Relaxed structures: Ti2Pt2In

The outermost plane of Pt on both faces of a (100) film of Ti2Pt2In was replaced by Cu, Pd or Au. The film has 10 atoms in its cell. They relaxed, at the in-plane lattice that an earlier step gave it.

A (100) film of Ti2Pt2In, about 7 Å thick (on the ordered crystal's own axes), relaxed in PBEsol:
10
Lattice="7.3524 0 0 0 3.1053 0 0 0 19.1154" pbc="T T F"
Ti 4.9 0 6.833
Pt 2.79 1.553 6.775
In 0.029 1.553 7.417
Pt 4.589 1.553 8.825
Ti 2.396 0 8.885
Ti 6.073 0 10.231
Pt 0.913 1.553 10.29
In 3.706 1.553 11.698
Ti 1.224 0 12.282
Pt 6.466 1.553 12.34

A (100) film of Ti2Pt2In, about 7 Å thick (on the ordered crystal's own axes), with Cu for the outermost Pt, spin-polarized, relaxed in PBEsol:
10
Lattice="7.3524 0 0 0 3.1053 0 0 0 18.5664" pbc="T T F"
Cu 2.772 1.553 6.531
Ti 4.993 0 6.632
In 0.113 1.553 7.181
Pt 4.496 1.553 8.472
Ti 2.33 0 8.631
Ti 6.007 0 9.935
Pt 0.82 1.553 10.094
In 3.79 1.553 11.386
Ti 1.317 0 11.934
Cu 6.448 1.553 12.035

A (100) film of Ti2Pt2In, about 7 Å thick (on the ordered crystal's own axes), with Pd for the outermost Pt, relaxed in PBEsol:
10
Lattice="7.3524 0 0 0 3.1053 0 0 0 18.5664" pbc="T T F"
Pd 2.763 1.553 6.478
Ti 4.947 0 6.573
In 0.045 1.553 7.211
Pt 4.556 1.553 8.503
Ti 2.394 0 8.659
Ti 6.07 0 9.908
Pt 0.88 1.553 10.063
In 3.722 1.553 11.355
Ti 1.27 0 11.994
Pd 6.439 1.553 12.089

A (100) film of Ti2Pt2In, about 7 Å thick (on the ordered crystal's own axes), with Au for the outermost Pt, relaxed in PBEsol:
10
Lattice="7.3524 0 0 0 3.1053 0 0 0 18.5664" pbc="T T F"
Au 2.765 1.553 6.331
Ti 5.012 0 6.595
In 0.064 1.553 7.217
Pt 4.526 1.553 8.487
Ti 2.338 0 8.653
Ti 6.014 0 9.913
Pt 0.85 1.553 10.08
In 3.74 1.553 11.35
Ti 1.336 0 11.971
Au 6.441 1.553 12.235
